Relaxed structures: Pd2Ag7

Films of Pd2Ag7 with (10-10) faces were cut to different thicknesses. Each has the bulk's composition, and bare surfaces. Indices refer to the conventional cell of the ordered crystal (P-31m). On the cubic axes of the simpler crystal in which Pd and Ag aren't told apart, (10-10) is of the type {110}. The in-plane lattice was held at the bulk's, and all atoms relaxed.

The (10-10) surface of Pd2Ag7 (P-31m), 4.3 Å film, relaxed in r2SCAN:
9
Lattice="4.9703 0 0 0 7.0022 0 0 0 15.8489" pbc="T T F"
Ag 1.622 2.332 6.512
Ag 3.348 4.67 6.512
Pd 0 0 6.615
Ag 2.485 0 7.924
Ag 4.113 2.325 7.924
Ag 0.857 4.677 7.924
Pd 0 0 9.234
Ag 1.622 2.332 9.337
Ag 3.348 4.67 9.337

The (10-10) surface of Pd2Ag7 (P-31m), 4.3 Å film, relaxed in PBEsol:
9
Lattice="4.9121 0 0 0 6.9286 0 0 0 15.8489" pbc="T T F"
Ag 1.606 2.305 6.528
Ag 3.306 4.624 6.528
Pd 0 0 6.626
Ag 2.456 0 7.924
Ag 4.066 2.304 7.924
Ag 0.846 4.625 7.924
Pd 0 0 9.222
Ag 1.606 2.305 9.321
Ag 3.306 4.624 9.321

The (10-10) surface of Pd2Ag7 (P-31m), 8.5 Å film, relaxed in r2SCAN:
18
Lattice="4.9703 0 0 0 7.0022 0 0 0 20.1029" pbc="T T F"
Ag 1.638 2.312 6.511
Ag 3.333 4.69 6.511
Pd 0 0 6.64
Ag 4.127 2.331 7.844
Ag 0.843 4.672 7.844
Ag 2.485 0 7.909
Pd 0 0 9.337
Ag 1.631 2.313 9.35
Ag 3.34 4.69 9.35
Pd 2.485 0 10.765
Ag 4.116 2.313 10.753
Ag 0.855 4.69 10.753
Ag 0 0 12.194
Ag 1.642 2.331 12.259
Ag 3.328 4.672 12.259
Pd 2.485 0 13.463
Ag 4.123 2.312 13.592
Ag 0.848 4.69 13.592

The (10-10) surface of Pd2Ag7 (P-31m), 8.5 Å film, relaxed in PBEsol:
18
Lattice="4.9121 0 0 0 6.9286 0 0 0 20.1029" pbc="T T F"
Ag 1.62 2.29 6.549
Ag 3.292 4.639 6.549
Pd 0 0 6.673
Ag 2.456 0 7.93
Ag 4.079 2.307 7.874
Ag 0.833 4.621 7.874
Pd 0 0 9.347
Ag 1.615 2.292 9.356
Ag 3.297 4.637 9.356
Ag 4.071 2.292 10.747
Ag 0.841 4.637 10.747
Pd 2.456 0 10.756
Ag 0 0 12.173
Ag 1.623 2.307 12.229
Ag 3.289 4.621 12.229
Pd 2.456 0 13.429
Ag 4.076 2.29 13.554
Ag 0.836 4.639 13.554

The (10-10) surface of Pd2Ag7 (P-31m), 12.8 Å film, relaxed in r2SCAN:
27
Lattice="4.9703 0 0 0 7.0022 0 0 0 24.357" pbc="T T F"
Ag 1.651 2.309 6.442
Ag 3.319 4.693 6.442
Pd 0 0 6.619
Ag 4.134 2.331 7.798
Ag 0.836 4.671 7.798
Ag 2.485 0 7.876
Pd 0 0 9.349
Ag 1.64 2.313 9.303
Ag 3.33 4.689 9.303
Pd 2.485 0 10.749
Ag 4.129 2.322 10.725
Ag 0.841 4.68 10.725
Ag 0 0 12.178
Ag 1.653 2.314 12.178
Ag 3.318 4.688 12.178
Pd 2.485 0 13.608
Ag 4.129 2.322 13.632
Ag 0.841 4.68 13.632
Pd 0 0 15.008
Ag 1.64 2.313 15.054
Ag 3.33 4.689 15.054
Ag 2.485 0 16.481
Ag 4.134 2.331 16.559
Ag 0.836 4.671 16.559
Pd 0 0 17.738
Ag 1.651 2.309 17.915
Ag 3.319 4.693 17.915

The (10-10) surface of Pd2Ag7 (P-31m), 12.8 Å film, relaxed in PBEsol:
27
Lattice="4.9121 0 0 0 6.9286 0 0 0 24.357" pbc="T T F"
Ag 1.633 2.285 6.507
Ag 3.28 4.643 6.507
Pd 0 0 6.674
Ag 2.456 0 7.923
Ag 4.086 2.308 7.855
Ag 0.826 4.621 7.855
Ag 1.624 2.291 9.334
Ag 3.288 4.638 9.334
Pd 0 0 9.376
Ag 4.083 2.299 10.743
Ag 0.829 4.629 10.743
Pd 2.456 0 10.764
Ag 0 0 12.178
Ag 1.635 2.291 12.178
Ag 3.277 4.638 12.178
Pd 2.456 0 13.593
Ag 4.083 2.299 13.614
Ag 0.829 4.629 13.614
Pd 0 0 14.981
Ag 1.624 2.291 15.023
Ag 3.288 4.638 15.023
Ag 2.456 0 16.434
Ag 4.086 2.308 16.502
Ag 0.826 4.621 16.502
Pd 0 0 17.683
Ag 1.633 2.285 17.85
Ag 3.28 4.643 17.85

The (10-10) surface of Pd2Ag7 (P-31m), 17.0 Å film, relaxed in r2SCAN:
36
Lattice="4.9703 0 0 0 7.0022 0 0 0 28.611" pbc="T T F"
Ag 1.649 2.305 6.444
Ag 3.321 4.698 6.444
Pd 0 0 6.613
Ag 4.134 2.332 7.79
Ag 0.837 4.67 7.79
Ag 2.485 0 7.871
Pd 0 0 9.33
Ag 1.642 2.312 9.289
Ag 3.328 4.69 9.289
Pd 2.485 0 10.748
Ag 4.131 2.317 10.706
Ag 0.84 4.685 10.706
Ag 1.662 2.315 12.15
Ag 3.309 4.687 12.15
Ag 0 0 12.166
Pd 2.485 0 13.6
Ag 4.137 2.317 13.6
Ag 0.833 4.686 13.6
Pd 0 0 15.011
Ag 1.652 2.317 15.011
Ag 3.318 4.686 15.011
Ag 2.485 0 16.445
Ag 4.147 2.315 16.461
Ag 0.824 4.687 16.461
Pd 0 0 17.863
Ag 1.646 2.317 17.905
Ag 3.325 4.685 17.905
Pd 2.485 0 19.281
Ag 4.127 2.312 19.322
Ag 0.843 4.69 19.322
Ag 0 0 20.74
Ag 1.649 2.332 20.821
Ag 3.322 4.67 20.821
Pd 2.485 0 21.998
Ag 4.134 2.305 22.167
Ag 0.836 4.698 22.167

The (10-10) surface of Pd2Ag7 (P-31m), 17.0 Å film, relaxed in PBEsol:
36
Lattice="4.9121 0 0 0 6.9286 0 0 0 28.611" pbc="T T F"
Ag 1.63 2.282 6.533
Ag 3.282 4.647 6.533
Pd 0 0 6.692
Ag 2.456 0 7.943
Ag 4.086 2.309 7.871
Ag 0.827 4.62 7.871
Ag 1.625 2.29 9.345
Ag 3.287 4.638 9.345
Pd 0 0 9.384
Ag 4.084 2.295 10.748
Ag 0.828 4.634 10.748
Pd 2.456 0 10.786
Ag 0 0 12.19
Ag 1.641 2.292 12.175
Ag 3.271 4.636 12.175
Pd 2.456 0 13.608
Ag 4.09 2.294 13.607
Ag 0.823 4.635 13.607
Pd 0 0 15.003
Ag 1.633 2.294 15.004
Ag 3.279 4.635 15.004
Ag 2.456 0 16.421
Ag 4.098 2.292 16.436
Ag 0.815 4.636 16.436
Pd 0 0 17.825
Ag 1.628 2.295 17.863
Ag 3.284 4.634 17.863
Pd 2.456 0 19.227
Ag 4.081 2.29 19.266
Ag 0.831 4.638 19.266
Ag 0 0 20.668
Ag 1.63 2.309 20.74
Ag 3.283 4.62 20.74
Pd 2.456 0 21.919
Ag 4.086 2.282 22.078
Ag 0.826 4.647 22.078
